Relaxed structures: MgAg12Sn3

One point defect at a time was put into MgAg12Sn3: Ag vacancy (site 1 of 5); Mg-on-Ag antisite (site 2 of 5); Ag vacancy (site 4 of 5). The perfect cell has 32 atoms. Its lattice was held, and the atoms relaxed.

MgAg12Sn3 (P4/mmm), relaxed in r2SCAN (VASP):
{"group": "P4/mmm", "cell": {"a": 4.17, "c": 17.039}, "sites": [["Ag", "1c", 0.5, 0.5, 0], ["Ag", "1d", 0.5, 0.5, 0.5], ["Ag", "2h", 0.5, 0.5, 0.2468], ["Ag", "4i", 0, 0.5, 0.1199], ["Ag", "4i", 0, 0.5, 0.3724], ["Mg", "1a", 0, 0, 0], ["Sn", "1b", 0, 0, 0.5], ["Sn", "2g", 0, 0, 0.2466]]}

MgAg12Sn3 (P4/mmm), relaxed in PBEsol (VASP):
{"group": "P4/mmm", "cell": {"a": 4.122, "c": 16.838}, "sites": [["Ag", "1c", 0.5, 0.5, 0], ["Ag", "1d", 0.5, 0.5, 0.5], ["Ag", "2h", 0.5, 0.5, 0.247], ["Ag", "4i", 0, 0.5, 0.1206], ["Ag", "4i", 0, 0.5, 0.3727], ["Mg", "1a", 0, 0, 0], ["Sn", "1b", 0, 0, 0.5], ["Sn", "2g", 0, 0, 0.2469]]}

A neutral Ag vacancy (site 1 of 5) in MgAg12Sn3 (P4/mmm), 32-atom cell, relaxed in r2SCAN (VASP):
{"group": "I4/mmm", "cell": {"a": 5.897, "c": 34.077}, "sites": [["Ag", "2b", 0, 0, 0.5], ["Ag", "4e", 0, 0, 0.1214], ["Ag", "4e", 0, 0, 0.251], ["Ag", "4e", 0, 0, 0.3753], ["Ag", "16m", 0.248, 0.248, 0.186], ["Ag", "16m", 0.2492, 0.2492, 0.0589], ["Mg", "4c", 0, 0.5, 0], ["Sn", "4d", 0, 0.5, 0.25], ["Sn", "8g", 0, 0.5, 0.1224]]}

A neutral Ag vacancy (site 1 of 5) in MgAg12Sn3 (P4/mmm), 32-atom cell, relaxed in PBEsol (VASP):
{"group": "I4/mmm", "cell": {"a": 5.829, "c": 33.676}, "sites": [["Ag", "2b", 0, 0, 0.5], ["Ag", "4e", 0, 0, 0.1218], ["Ag", "4e", 0, 0, 0.2508], ["Ag", "4e", 0, 0, 0.3752], ["Ag", "16m", 0.2482, 0.2482, 0.1863], ["Ag", "16m", 0.2497, 0.2497, 0.0596], ["Mg", "4c", 0, 0.5, 0], ["Sn", "4d", 0, 0.5, 0.25], ["Sn", "8g", 0, 0.5, 0.1228]]}

A neutral Mg-on-Ag antisite (site 2 of 5) in MgAg12Sn3 (P4/mmm), 32-atom cell, relaxed in r2SCAN (VASP):
{"group": "I4/mmm", "cell": {"a": 5.897, "c": 34.077}, "sites": [["Ag", "2a", 0, 0, 0], ["Ag", "4e", 0, 0, 0.1262], ["Ag", "4e", 0, 0, 0.2499], ["Ag", "4e", 0, 0, 0.3738], ["Ag", "16m", 0.2496, 0.2496, 0.4364], ["Ag", "16m", 0.25, 0.25, 0.3101], ["Mg", "2b", 0, 0, 0.5], ["Mg", "4d", 0, 0.5, 0.25], ["Sn", "4c", 0, 0.5, 0], ["Sn", "8g", 0, 0.5, 0.1266]]}

A neutral Mg-on-Ag antisite (site 2 of 5) in MgAg12Sn3 (P4/mmm), 32-atom cell, relaxed in PBEsol (VASP):
{"group": "I4/mmm", "cell": {"a": 5.829, "c": 33.676}, "sites": [["Ag", "2a", 0, 0, 0], ["Ag", "4e", 0, 0, 0.1265], ["Ag", "4e", 0, 0, 0.2498], ["Ag", "4e", 0, 0, 0.374], ["Ag", "16m", 0.2498, 0.2498, 0.3104], ["Ag", "16m", 0.2499, 0.2499, 0.0636], ["Mg", "2b", 0, 0, 0.5], ["Mg", "4d", 0, 0.5, 0.25], ["Sn", "4c", 0, 0.5, 0], ["Sn", "8g", 0, 0.5, 0.1265]]}

A neutral Ag vacancy (site 4 of 5) in MgAg12Sn3 (P4/mmm), 32-atom cell, relaxed in r2SCAN (VASP):
31
Lattice="-4.1701 4.1701 0 -4.1701 -4.1701 0 4.1701 0 17.0387" pbc="T T T"
Ag -6.222 2.085 0.029
Ag -2.118 2.085 0.029
Mg -4.17 -4.107 0.078
Mg -4.17 -0.063 0.078
Ag -6.255 0 2.045
Ag -2.085 0 2.045
Ag -4.17 2.085 2.032
Sn -4.17 -0.058 4.111
Sn 0 0.058 4.111
Ag -2.067 -2.085 4.175
Ag -2.103 2.085 4.175
Ag -4.17 -2.085 6.306
Ag -6.255 0 6.318
Ag -2.085 0 6.318
Ag -4.17 2.085 6.275
Ag -2.085 -2.085 8.499
Sn -4.17 0.003 8.493
Sn 0 -0.003 8.493
Ag -2.085 2.085 8.499
Ag 0 -2.085 10.685
Ag -2.085 0 10.688
Ag 2.085 0 10.688
Ag 0 2.085 10.708
Ag -2.075 -2.085 12.862
Sn -4.17 0.006 12.862
Sn 0 -0.006 12.862
Ag -2.095 2.085 12.862
Ag -2.085 0 15.045
Ag 2.085 0 15.045
Ag 0 2.085 15.005
Ag 0 -2.085 15.079

A neutral Ag vacancy (site 4 of 5) in MgAg12Sn3 (P4/mmm), 32-atom cell, relaxed in PBEsol (VASP):
31
Lattice="-4.1216 4.1216 0 -4.1216 -4.1216 0 4.1216 0 16.8378" pbc="T T T"
Ag -6.141 2.061 0.025
Ag -2.102 2.061 0.025
Mg -4.122 -4.052 0.077
Mg -4.122 -0.07 0.077
Ag -6.182 0 2.034
Ag -2.061 0 2.034
Ag -4.122 2.061 2.022
Ag -2.027 -2.061 4.136
Sn -4.122 -0.074 4.07
Sn 0 0.074 4.07
Ag -2.095 2.061 4.136
Ag -4.122 -2.061 6.241
Ag -4.122 2.061 6.218
Ag -6.182 0 6.251
Ag -2.061 0 6.251
Ag -2.06 -2.061 8.402
Sn -4.122 0.002 8.396
Sn 0 -0.002 8.396
Ag -2.061 2.061 8.402
Ag 0 -2.061 10.556
Ag -2.061 0 10.558
Ag 2.061 0 10.558
Ag 0 2.061 10.577
Ag -2.051 -2.061 12.705
Sn -4.122 0.005 12.7
Sn 0 -0.005 12.7
Ag -2.071 2.061 12.705
Ag 0 2.061 14.811
Ag 0 -2.061 14.877
Ag -2.061 0 14.853
Ag 2.061 0 14.853
